Relaxed structures: In3AlP4

In In3AlP4, every P atom was replaced by As or Sb. Each began in the structure of In3AlP4, and the atoms and the lattice relaxed within its symmetry.

In3AlAs4 (Pmm2), held on the lattice of In3AlP4, relaxed in PBE (VASP):
{"group": "Pmm2", "cell": {"a": 4.127, "b": 8.265, "c": 5.835}, "sites": [["Al", "1b", 0, 0.5, 0], ["As", "1c", 0.5, 0, 0.2605], ["As", "1d", 0.5, 0.5, 0.2177], ["As", "2g", 0, 0.2635, 0.7617], ["In", "1a", 0, 0, 0.9991], ["In", "2h", 0.5, 0.26, 0.4997]]}
